Relaxed structures: Li2AsPS6

Biaxial strain was applied to Li2AsPS6 in the (100) plane. Positive strain is tensile. Indices refer to the conventional cell of the ordered crystal (Cm). The atoms and the rest of the lattice relaxed, so that the only stress is the imposed one.

Li2AsPS6 (Cm), relaxed in r2SCAN (VASP):
{"group": "Cm", "cell": {"a": 11.328, "b": 7.039, "c": 6.62, "beta": 125.34}, "sites": [["As", "2a", 0.3453, 0.5, 0.4159], ["Li", "4b", 0.4992, 0.2577, 0.0255], ["P", "2a", 0.1544, 0, 0.5703], ["S", "2a", 0.1628, 0.5, 0.0459], ["S", "2a", 0.2037, 0, 0.3261], ["S", "2a", 0.3111, 0, 0.9272], ["S", "2a", 0.3126, 0.5, 0.7009], ["S", "4b", 0.0059, 0.2268, 0.4814]]}

Li2AsPS6 (Cm), relaxed in PBE (Quantum ESPRESSO):
{"group": "Cm", "cell": {"a": 11.445, "b": 7.192, "c": 6.722, "beta": 125.69}, "sites": [["As", "2a", 0.346, 0.5, 0.419], ["Li", "4b", 0.4981, 0.2584, 0.0224], ["P", "2a", 0.1543, 0, 0.5687], ["S", "2a", 0.1614, 0.5, 0.0493], ["S", "2a", 0.2002, 0, 0.3216], ["S", "2a", 0.3134, 0.5, 0.703], ["S", "2a", 0.3148, 0, 0.9247], ["S", "4b", 0.0069, 0.2247, 0.4845]]}

Li2AsPS6 (Cm), +1% biaxial strain in the (100) plane, relaxed in r2SCAN (VASP):
{"group": "Cm", "cell": {"a": 11.367, "b": 7.109, "c": 6.686, "beta": 125.91}, "sites": [["As", "2a", 0.3454, 0.5, 0.416], ["Li", "4b", 0.4995, 0.2571, 0.0253], ["P", "2a", 0.1542, 0, 0.5704], ["S", "2a", 0.1617, 0.5, 0.0462], ["S", "2a", 0.203, 0, 0.3286], ["S", "2a", 0.3119, 0, 0.927], ["S", "2a", 0.3136, 0.5, 0.6988], ["S", "4b", 0.0056, 0.2247, 0.4812]]}

Li2AsPS6 (Cm), +1% biaxial strain in the (100) plane, relaxed in PBE (Quantum ESPRESSO):
{"group": "Cm", "cell": {"a": 11.491, "b": 7.264, "c": 6.79, "beta": 126.19}, "sites": [["As", "2a", 0.1537, 0, 0.7272], ["Li", "4b", 0.0019, 0.2415, 0.0242], ["P", "2a", 0.3461, 0.5, 0.261], ["S", "2a", 0.1839, 0.5, 0.2916], ["S", "2a", 0.1854, 0, 0.0723], ["S", "2a", 0.3016, 0.5, 0.9263], ["S", "2a", 0.3394, 0, 0.7296], ["S", "4b", 0.4931, 0.2774, 0.4718]]}

Li2AsPS6 (Cm), +2% biaxial strain in the (100) plane, relaxed in r2SCAN (VASP):
{"group": "Cm", "cell": {"a": 11.381, "b": 7.18, "c": 6.752, "beta": 126.28}, "sites": [["As", "2a", 0.3458, 0.5, 0.2757], ["Li", "4b", 0.4988, 0.2582, 0.9712], ["P", "2a", 0.1544, 0, 0.7388], ["S", "2a", 0.1601, 0.5, 0.2729], ["S", "2a", 0.203, 0, 0.075], ["S", "2a", 0.3126, 0, 0.6989], ["S", "2a", 0.3152, 0.5, 0.9334], ["S", "4b", 0.0057, 0.2227, 0.5314]]}

Li2AsPS6 (Cm), +2% biaxial strain in the (100) plane, relaxed in PBE (Quantum ESPRESSO):
{"group": "Cm", "cell": {"a": 11.486, "b": 7.335, "c": 6.857, "beta": 126.31}, "sites": [["As", "2a", 0.3468, 0.5, 0.2727], ["Li", "4b", 0.4981, 0.2587, 0.9775], ["P", "2a", 0.1534, 0, 0.7381], ["S", "2a", 0.1598, 0.5, 0.2671], ["S", "2a", 0.1965, 0, 0.0687], ["S", "2a", 0.3162, 0.5, 0.9319], ["S", "2a", 0.3174, 0, 0.7121], ["S", "4b", 0.0068, 0.2205, 0.5272]]}

Li2AsPS6 (Cm), +3% biaxial strain in the (100) plane, relaxed in r2SCAN (VASP):
{"group": "Cm", "cell": {"a": 11.362, "b": 7.25, "c": 6.818, "beta": 126.38}, "sites": [["As", "2a", 0.346, 0.5, 0.2755], ["Li", "4b", 0.4989, 0.2578, 0.974], ["P", "2a", 0.154, 0, 0.7374], ["S", "2a", 0.1595, 0.5, 0.2713], ["S", "2a", 0.2015, 0, 0.0697], ["S", "2a", 0.314, 0, 0.7016], ["S", "2a", 0.316, 0.5, 0.9369], ["S", "4b", 0.0056, 0.2206, 0.5298]]}

Li2AsPS6 (Cm), +3% biaxial strain in the (100) plane, relaxed in PBE (Quantum ESPRESSO):
{"group": "Cm", "cell": {"a": 11.482, "b": 7.407, "c": 6.925, "beta": 126.41}, "sites": [["As", "2a", 0.3472, 0.5, 0.2726], ["Li", "4b", 0.4981, 0.2587, 0.9792], ["P", "2a", 0.1529, 0, 0.7373], ["S", "2a", 0.159, 0.5, 0.2636], ["S", "2a", 0.1944, 0, 0.0636], ["S", "2a", 0.3179, 0.5, 0.9362], ["S", "2a", 0.3187, 0, 0.716], ["S", "4b", 0.0068, 0.2184, 0.5261]]}

Li2AsPS6 (Cm), +3% biaxial strain in the (100) plane, other dimensions held, relaxed in r2SCAN (VASP):
{"group": "Cm", "cell": {"a": 11.442, "b": 7.25, "c": 6.818, "beta": 126.14}, "sites": [["As", "2a", 0.1532, 0, 0.5805], ["Li", "4b", 0.0012, 0.2413, 0.9756], ["P", "2a", 0.3468, 0.5, 0.4327], ["S", "2a", 0.1829, 0, 0.3011], ["S", "2a", 0.1881, 0.5, 0.0819], ["S", "2a", 0.2998, 0.5, 0.6715], ["S", "2a", 0.3381, 0, 0.9435], ["S", "4b", 0.4944, 0.2794, 0.5188]]}

Li2AsPS6 (Cm), +3% biaxial strain in the (100) plane, other dimensions held, relaxed in PBE (Quantum ESPRESSO):
{"group": "Cm", "cell": {"a": 11.564, "b": 7.407, "c": 6.925, "beta": 126.5}, "sites": [["As", "2a", 0.1524, 0, 0.5755], ["Li", "4b", 0.0018, 0.2402, 0.9823], ["P", "2a", 0.3476, 0.5, 0.4345], ["S", "2a", 0.1818, 0, 0.2973], ["S", "2a", 0.1829, 0.5, 0.0861], ["S", "2a", 0.3059, 0.5, 0.6785], ["S", "2a", 0.3394, 0, 0.938], ["S", "4b", 0.4932, 0.2815, 0.5128]]}
